Relaxed structures: NaNiO2

In NaNiO2, every Ni atom was replaced by Mn or Au. Each began in the structure of NaNiO2, and the atoms and the lattice relaxed within its symmetry.

NaMnO2 (C2/m), spin-polarized, not the ground state, relaxed in r2SCAN (VASP):
{"group": "C2/m", "cell": {"a": 5.672, "b": 2.866, "c": 5.767, "beta": 113.35}, "sites": [["Mn", "2a", 0, 0, 0], ["Na", "2d", 0, 0.5, 0.5], ["O", "4i", 0.2055, 0.5, 0.2069]]}

NaMnO2 (C2/m), spin-polarized, not the ground state, relaxed in PBEsol (VASP):
{"group": "C2/m", "cell": {"a": 5.722, "b": 2.848, "c": 5.805, "beta": 113.75}, "sites": [["Mn", "2a", 0, 0, 0], ["Na", "2d", 0, 0.5, 0.5], ["O", "4i", 0.2018, 0.5, 0.2065]]}

NaAuO2 (C2/m), relaxed in r2SCAN (VASP):
{"group": "C2/m", "cell": {"a": 6.534, "b": 3.021, "c": 6.115, "beta": 118.22}, "sites": [["Au", "2a", 0, 0, 0], ["Na", "2c", 0, 0, 0.5], ["O", "4i", 0.0887, 0.5, 0.2477]]}

NaMnO2 (C2/m), held on the lattice of NaNiO2, spin-polarized, relaxed in r2SCAN (VASP):
{"group": "C2/m", "cell": {"a": 5.325, "b": 2.829, "c": 5.537, "beta": 110.82}, "sites": [["Mn", "2a", 0, 0, 0], ["Na", "2d", 0, 0.5, 0.5], ["O", "4i", 0.2108, 0.5, 0.211]]}

NaMnO2 (C2/m), held on the lattice of NaNiO2, spin-polarized, relaxed in PBEsol (VASP):
{"group": "C2/m", "cell": {"a": 5.337, "b": 2.84, "c": 5.514, "beta": 110.57}, "sites": [["Mn", "2a", 0, 0, 0], ["Na", "2d", 0, 0.5, 0.5], ["O", "4i", 0.2084, 0.5, 0.2092]]}
